Relaxed structures: SiO2

Biaxial strain was applied to SiO2 in the (0001) plane. Positive strain is tensile. The atoms and the rest of the lattice relaxed, so that the only stress is the imposed one.

SiO2 (P6222), -1.5% biaxial strain in the (0001) plane, relaxed in PBEsol (Quantum ESPRESSO):
{"group": "P6_222", "cell": {"a": 5.007, "c": 5.661}, "sites": [["O", "6j", 0.2062, 0.4123, 0.5], ["Si", "3c", 0, 0.5, "2/3"]]}

SiO2 (P6222), +1.5% biaxial strain in the (0001) plane, relaxed in PBEsol (Quantum ESPRESSO):
{"group": "P6_222", "cell": {"a": 5.16, "c": 5.461}, "sites": [["O", "6j", 0.209, 0.418, 0.5], ["Si", "3c", 0, 0.5, "2/3"]]}
